Relaxed structures: CaMg3H8

One point defect at a time was put into CaMg3H8: H vacancy (next to 1 Ca, 1 H and 2 Mg); Mg vacancy (site 1 of 2); Mg vacancy (site 2 of 2). The perfect cell has 24 atoms. Its lattice was held, and the atoms relaxed.

CaMg3H8 (Immm), relaxed in r2SCAN (VASP):
{"group": "Immm", "cell": {"a": 6.343, "b": 6.377, "c": 6.709}, "sites": [["Ca", "2d", 0, 0.5, 0], ["H", "4i", 0, 0, 0.1873], ["H", "4j", 0, 0.5, 0.3218], ["H", "8n", 0.2226, 0.2023, 0.5], ["Mg", "2c", 0, 0, 0.5], ["Mg", "4e", 0.2415, 0.5, 0.5]]}

A neutral H vacancy (next to 1 Ca, 1 H and 2 Mg) in CaMg3H8 (Immm), 24-atom cell, spin-polarized, relaxed in r2SCAN (VASP):
23
Lattice="0 0 6.3429 -4.5089 -4.5089 0 4.7442 -4.7442 0" pbc="T T T"
Mg 0.204 -4.713 0.032
H -1.219 -5.967 0.177
H 1.458 -3.29 0.177
H 1.034 -5.543 1.586
H 3.834 -3.834 1.586
Ca -2.12 -2.389 1.586
Mg 2.367 -2.367 1.586
H 0.87 -0.87 1.586
H -1.219 -5.967 2.995
H 1.458 -3.29 2.995
Mg 0.204 -4.713 3.14
Mg 4.685 -4.685 3.223
H 1.559 -7.886 3.341
H 3.378 -6.068 3.341
H 1.03 -5.539 4.757
H -0.75 -3.759 4.757
H 3.837 -3.837 4.757
Mg -2.234 -2.275 4.757
Ca 2.299 -2.299 4.757
H 0.783 -0.783 4.757
H 1.559 -7.886 6.174
H 3.378 -6.068 6.174
Mg 4.685 -4.685 6.291

A neutral H vacancy (next to 1 Ca, 1 H and 2 Mg) in CaMg3H8 (Immm), 24-atom cell, spin-polarized, relaxed in PBEsol (VASP):
23
Lattice="0 0 6.3545 -4.4948 -4.4948 0 4.717 -4.717 0" pbc="T T T"
Mg 0.25 -4.745 0.017
H -1.215 -5.951 0.168
H 1.457 -3.28 0.168
H 1.064 -5.559 1.589
H 3.795 -3.795 1.589
Ca -2.065 -2.43 1.589
Mg 2.347 -2.347 1.589
H 0.858 -0.858 1.589
H -1.215 -5.951 3.01
H 1.457 -3.28 3.01
Mg 0.25 -4.745 3.16
Mg 4.615 -4.615 3.224
H 1.538 -7.833 3.332
H 3.338 -6.033 3.332
H 1.048 -5.543 4.766
H -0.736 -3.759 4.766
H 3.767 -3.767 4.766
Mg -2.201 -2.294 4.766
Ca 2.233 -2.233 4.766
H 0.735 -0.735 4.766
H 1.538 -7.833 6.199
H 3.338 -6.033 6.199
Mg 4.615 -4.615 6.308

A neutral Mg vacancy (site 1 of 2) in CaMg3H8 (Immm), 24-atom cell, relaxed in r2SCAN (VASP):
{"group": "Pmmm", "cell": {"a": 6.343, "b": 6.377, "c": 6.709}, "sites": [["Ca", "1d", 0.5, 0, 0.5], ["Ca", "1e", 0, 0.5, 0], ["H", "2q", 0, 0, 0.2145], ["H", "2r", 0, 0.5, 0.3144], ["H", "2s", 0.5, 0, 0.1844], ["H", "2t", 0.5, 0.5, 0.4438], ["H", "4y", 0.2566, 0.2843, 0], ["H", "4z", 0.2334, 0.2163, 0.5], ["Mg", "1c", 0, 0, 0.5], ["Mg", "2i", 0.2602, 0, 0], ["Mg", "2l", 0.1977, 0.5, 0.5]]}

A neutral Mg vacancy (site 1 of 2) in CaMg3H8 (Immm), 24-atom cell, relaxed in PBEsol (VASP):
{"group": "Pmmm", "cell": {"a": 6.354, "b": 6.357, "c": 6.671}, "sites": [["Ca", "1d", 0.5, 0, 0.5], ["Ca", "1e", 0, 0.5, 0], ["H", "2q", 0, 0, 0.2112], ["H", "2r", 0, 0.5, 0.3124], ["H", "2s", 0.5, 0, 0.184], ["H", "2t", 0.5, 0.5, 0.4417], ["H", "4y", 0.2593, 0.2878, 0], ["H", "4z", 0.2337, 0.2142, 0.5], ["Mg", "1c", 0, 0, 0.5], ["Mg", "2i", 0.2584, 0, 0], ["Mg", "2l", 0.1984, 0.5, 0.5]]}

A neutral Mg vacancy (site 2 of 2) in CaMg3H8 (Immm), 24-atom cell, relaxed in r2SCAN (VASP):
23
Lattice="0 0 6.3429 -4.5089 -4.5089 0 4.7442 -4.7442 0" pbc="T T T"
Mg 0.118 -4.627 0.112
H -1.22 -5.964 0.235
H 1.455 -3.289 0.235
Ca -2.254 -2.254 1.414
H 0.959 -5.468 1.652
H -0.723 -3.786 1.652
H 3.681 -3.681 1.651
Mg 2.372 -2.372 1.712
H 1.063 -1.063 1.651
Mg 0 0 2.576
H -1.236 -5.98 3.184
Mg 0.118 -4.627 3.184
H 1.472 -3.273 3.184
H -3.217 -3.217 3.228
H -1.292 -1.292 3.228
Mg -2.254 -2.254 4.707
H 0.991 -5.499 4.775
H 4.484 -4.484 4.842
H -0.755 -3.754 4.775
H 0.26 -0.26 4.842
Ca 2.372 -2.372 4.909
H -3.167 -3.167 6.036
H -1.342 -1.342 6.036

A neutral Mg vacancy (site 2 of 2) in CaMg3H8 (Immm), 24-atom cell, relaxed in PBEsol (VASP):
23
Lattice="0 0 6.3545 -4.4948 -4.4948 0 4.717 -4.717 0" pbc="T T T"
Mg 0.111 -4.606 0.113
H -1.223 -5.94 0.241
H 1.445 -3.272 0.241
Ca -2.247 -2.247 1.412
H 3.669 -3.669 1.582
H 1.048 -1.048 1.582
H 0.952 -5.447 1.667
H -0.73 -3.765 1.667
Mg 2.358 -2.358 1.723
Mg 0 0 2.568
H -1.246 -5.963 3.207
Mg 0.111 -4.606 3.201
H -3.204 -3.204 3.231
H 1.468 -3.249 3.207
H -1.291 -1.291 3.231
Mg -2.247 -2.247 4.719
H 0.98 -5.475 4.795
H -0.758 -3.737 4.795
H 4.45 -4.45 4.862
Ca 2.358 -2.358 4.937
H 0.267 -0.267 4.862
H -3.168 -3.168 6.054
H -1.327 -1.327 6.054
